Relaxed structures: NaTl

Films of NaTl with (001) faces were cut to different thicknesses. Each has the bulk's composition, and bare surfaces. The in-plane lattice was held at the bulk's, and all atoms relaxed.

The (001) surface of NaTl (Fd-3m), 5.8 Å film, relaxed in PBE:
6
Lattice="5.4357 0 0 0 5.4357 0 0 0 16.841" pbc="T T F"
Na 2.718 0 6.345
Tl 0 2.718 6.662
Tl 0 0 8.42
Na 2.718 2.718 8.42
Tl 2.718 0 10.178
Na 0 2.718 10.496

The (001) surface of NaTl (Fd-3m), 9.6 Å film, relaxed in PBE:
10
Lattice="5.4357 0 0 0 5.4357 0 0 0 20.682" pbc="T T F"
Na 2.718 0 6.249
Tl 0 2.718 6.532
Tl 0 0 8.37
Na 2.718 2.718 8.413
Tl 2.718 0 10.341
Na 0 2.718 10.341
Na 0 0 12.269
Tl 2.718 2.718 12.312
Tl 0 2.718 14.15
Na 2.718 0 14.433

The (001) surface of NaTl (Fd-3m), 13.4 Å film, relaxed in PBE:
14
Lattice="5.4357 0 0 0 5.4357 0 0 0 24.5229" pbc="T T F"
Na 2.718 0 6.231
Tl 0 2.718 6.482
Tl 0 0 8.396
Na 2.718 2.718 8.414
Tl 2.718 0 10.337
Na 0 2.718 10.302
Na 0 0 12.261
Tl 2.718 2.718 12.261
Na 2.718 0 14.221
Tl 0 2.718 14.186
Tl 0 0 16.127
Na 2.718 2.718 16.109
Tl 2.718 0 18.04
Na 0 2.718 18.291

The (001) surface of NaTl (Fd-3m), 17.3 Å film, relaxed in PBE:
18
Lattice="5.4357 0 0 0 5.4357 0 0 0 28.3639" pbc="T T F"
Na 2.718 0 6.277
Tl 0 2.718 6.515
Tl 0 0 8.445
Na 2.718 2.718 8.453
Na 0 2.718 10.337
Tl 2.718 0 10.38
Na 0 0 12.273
Tl 2.718 2.718 12.278
Na 2.718 0 14.182
Tl 0 2.718 14.182
Tl 0 0 16.085
Na 2.718 2.718 16.091
Tl 2.718 0 17.984
Na 0 2.718 18.027
Na 0 0 19.911
Tl 2.718 2.718 19.919
Tl 0 2.718 21.849
Na 2.718 0 22.087
